Magnetic moments of V6Co16Ge7 (Fm-3m)

The starting structure is that of Nb6Co16Si7 (Fm-3m), with Nb replaced by V, and Si replaced by Ge.

VASP relaxed the atoms and the lattice in PBE, with PBE PAW potentials (V_pv, Co, Ge_d), a 520 eV cutoff, Gaussian smearing of 0.1 eV and 4×4×4 k-points along the computed cell's own vectors. The spins are collinear and spin–orbit coupling is left out, so no moment has an orbital part. An atom's moment is the part within a sphere round it, so the atoms' moments needn't add up to the cell's.

Computing times, on virtual CPUs of a shared Intel Xeon server
Method | k-points | Work | Runs | Total CPU time
PBE (VASP) | 4×4×4 | 1 cell of 29 atoms, relaxed | 2 | 88 min
A total includes any relaxation, mostly from another method's geometry, and further runs for band edges, spin states, other properties or references, whose cells and meshes can differ.

The PBE formation energy is against the pure elements, each relaxed by the same method, and has no fitted corrections. In a test on known compounds, such values lay typically 0.05 eV per atom from measured enthalpies, and over 0.18 in one case of ten. It doesn't show whether the crystal is stable against other compounds.

The crystal is cubic, Fm-3m (No. 225), with a = 11.183 Å. These and the sites are of the conventional cell, and the computed one has 29 atoms.

Element | Site | Position | Spin moment in PBE (μB)
V | 24e | 0, 0, 0.1973 | 0.00
Co | 32f | 0.1607, 0.1607, 0.1607 | 0.00
Co | 32f | 0.1194, 0.1194, 0.3806 | 0.00
Ge | 4b | 0, 0, 1/2 | 0.00
Ge | 24d | 0, 1/4, 1/4 | 0.00

Property | Method and value
Net spin moment of the 29-atom cell | PBE gives 0.01 μB
Formation energy | PBE gives −0.143 eV/atom
Volume | PBE gives 12.06 Å³ per atom

In PBE the state given has no atom with a moment of 0.1 μB or more, and no gap or one of under 0.1 eV. Its spins started with sizes of 2.5 μB on V and 2.5 μB on Co. The crystal was relaxed from a start with parallel spins. No antiparallel start was tried, and one might keep its moments. The relaxation kept the symmetry of the atoms and their starting spins. Any distortions of under 0.02 Å were then averaged out.